Crystal record: Nb4GeSn3 (Cm)

Nb4GeSn3 was derived from Si4GeSn3 (Cm; itself made from Si by substitution) by replacing Si by Nb.

We optimised the atoms and lattice with plane-wave r2SCAN in VASP, keeping the symmetry. We then ran AM05 (Quantum ESPRESSO) on the result. For comparison we relaxed it with PBE (VASP) and the machine-learned potential PET-OMat-S.

Computing times, on virtual CPUs of a shared server
Method | k-points | One run
r2SCAN (VASP) | 10×6×10 | not given
r2SCAN (GPAW) | 10×6×10 | 21 min on 8 CPUs
PBE (VASP) | 10×6×10 | not given
AM05 (Quantum ESPRESSO) | 10×6×10 | not given
PET-OMat-S | n/a | under 1 s on 1 CPU
One run is the wall time to compute the 8-atom cell from scratch, at fixed geometry with those k-points, plus any analysis of its bands, orbitals and charges, which differs between methods.

An atom moved by 1.8 Å as the cell relaxed, so its bonds may not be those that it was built with. The density of states is a broadened average over interpolated bands, and can be 20% or more from the value at the Fermi level itself.

Property | Method and value
Formation energy (eV/atom) | r2SCAN gives −0.050, PBE gives −0.033, PET-OMat-S gives −0.040
Volume per atom (Å³) | r2SCAN gives 20.19, PBE gives 20.43, PET-OMat-S gives 20.60
Bulk modulus (GPa) | PET-OMat-S gives 108
Density of states at E_F (states/eV per atom) | r2SCAN gives 0.59, PBE gives 0.68, AM05 gives 0.66

It has no band gap in r2SCAN, and the states at the Fermi level are mainly Nb d.

At 0 K, PET-OMat-S finds no imaginary vibration in a supercell of 32 atoms.

The crystal is monoclinic (Cm). Its primitive cell in extended XYZ format, in Å:
8
Lattice="0 3.5139 0 -3.0168 0 6.2572 7.2779 -1.7569 0.1421" pbc="T T T"
Nb 1.891 1.757 0.553
Nb -0.966 0 4.528
Nb 3.904 1.757 2.616
Nb 6.799 1.757 0.964
Ge 5.975 0 2.729
Sn 1.5 0 2.953
Sn 3.971 0 4.939
Sn 4.265 0 0.2